Relaxed structures: Rb3As

Biaxial strain was applied to Rb3As in the (0001) plane. Positive strain is tensile. The atoms and the rest of the lattice relaxed, so that the only stress is the imposed one.

Rb3As (P63/mmc), relaxed in PBEsol+D3 (GPAW):
{"group": "P6_3/mmc", "cell": {"a": 5.958, "c": 10.542}, "sites": [["As", "2c", "1/3", "2/3", 0.25], ["Rb", "2b", 0, 0, 0.25], ["Rb", "4f", "1/3", "2/3", 0.5806]]}

Rb3As (P63/mmc), relaxed in PBE+D4 (CP2K):
{"group": "P6_3/mmc", "cell": {"a": 6.178, "c": 10.859}, "sites": [["As", "2c", "1/3", "2/3", 0.25], ["Rb", "2b", 0, 0, 0.25], ["Rb", "4f", "1/3", "2/3", 0.5792]]}

Rb3As (P63/mmc), -2% biaxial strain in the (0001) plane, relaxed in PBE (our DFT code):
{"group": "P6_3/mmc", "cell": {"a": 6.05, "c": 10.97}, "sites": [["As", "2c", "1/3", "2/3", 0.25], ["Rb", "2b", 0, 0, 0.25], ["Rb", "4f", "1/3", "2/3", 0.5797]]}

Rb3As (P63/mmc), -2% biaxial strain in the (0001) plane, relaxed in PBE+D4 (CP2K):
{"group": "P6_3/mmc", "cell": {"a": 6.057, "c": 10.935}, "sites": [["As", "2c", "1/3", "2/3", 0.25], ["Rb", "2b", 0, 0, 0.25], ["Rb", "4f", "1/3", "2/3", 0.5807]]}

Rb3As (P63/mmc), -1% biaxial strain in the (0001) plane, relaxed in PBE (our DFT code):
{"group": "P6_3/mmc", "cell": {"a": 6.112, "c": 10.926}, "sites": [["As", "2c", "1/3", "2/3", 0.25], ["Rb", "2b", 0, 0, 0.25], ["Rb", "4f", "1/3", "2/3", 0.579]]}

Rb3As (P63/mmc), -1% biaxial strain in the (0001) plane, relaxed in PBE+D4 (CP2K):
{"group": "P6_3/mmc", "cell": {"a": 6.118, "c": 10.894}, "sites": [["As", "2c", "1/3", "2/3", 0.25], ["Rb", "2b", 0, 0, 0.25], ["Rb", "4f", "1/3", "2/3", 0.5799]]}

Rb3As (P63/mmc), +1% biaxial strain in the (0001) plane, relaxed in PBE (our DFT code):
{"group": "P6_3/mmc", "cell": {"a": 6.236, "c": 10.851}, "sites": [["As", "2c", "1/3", "2/3", 0.25], ["Rb", "2b", 0, 0, 0.25], ["Rb", "4f", "1/3", "2/3", 0.5775]]}

Rb3As (P63/mmc), +1% biaxial strain in the (0001) plane, relaxed in PBE+D4 (CP2K):
{"group": "P6_3/mmc", "cell": {"a": 6.242, "c": 10.826}, "sites": [["As", "2c", "1/3", "2/3", 0.25], ["Rb", "2b", 0, 0, 0.25], ["Rb", "4f", "1/3", "2/3", 0.5785]]}

Rb3As (P63/mmc), +2% biaxial strain in the (0001) plane, relaxed in PBE (our DFT code):
{"group": "P6_3/mmc", "cell": {"a": 6.297, "c": 10.82}, "sites": [["As", "2c", "1/3", "2/3", 0.25], ["Rb", "2b", 0, 0, 0.25], ["Rb", "4f", "1/3", "2/3", 0.5768]]}

Rb3As (P63/mmc), +2% biaxial strain in the (0001) plane, relaxed in PBEsol+D3 (GPAW):
{"group": "P6_3/mmc", "cell": {"a": 6.08, "c": 10.482}, "sites": [["As", "2c", "1/3", "2/3", 0.25], ["Rb", "2b", 0, 0, 0.25], ["Rb", "4f", "1/3", "2/3", 0.5795]]}

Rb3As (P63/mmc), +2% biaxial strain in the (0001) plane, relaxed in r2SCAN (our DFT code):
{"group": "P6_3/mmc", "cell": {"a": 6.204, "c": 10.675}, "sites": [["As", "2c", "1/3", "2/3", 0.25], ["Rb", "2b", 0, 0, 0.25], ["Rb", "4f", "1/3", "2/3", 0.5799]]}

Rb3As (P63/mmc), +2% biaxial strain in the (0001) plane, relaxed in PBE+D4 (CP2K):
{"group": "P6_3/mmc", "cell": {"a": 6.304, "c": 10.797}, "sites": [["As", "2c", "1/3", "2/3", 0.25], ["Rb", "2b", 0, 0, 0.25], ["Rb", "4f", "1/3", "2/3", 0.5778]]}

Rb3As (P63/mmc), +2% biaxial strain in the (0001) plane, other dimensions held, relaxed in PBE (our DFT code):
{"group": "P6_3/mmc", "cell": {"a": 6.297, "c": 10.887}, "sites": [["As", "2c", "1/3", "2/3", 0.25], ["Rb", "2b", 0, 0, 0.25], ["Rb", "4f", "1/3", "2/3", 0.5767]]}

Rb3As (P63/mmc), +2% biaxial strain in the (0001) plane, other dimensions held, relaxed in PBE+D4 (CP2K):
{"group": "P6_3/mmc", "cell": {"a": 6.304, "c": 10.857}, "sites": [["As", "2c", "1/3", "2/3", 0.25], ["Rb", "2b", 0, 0, 0.25], ["Rb", "4f", "1/3", "2/3", 0.5777]]}
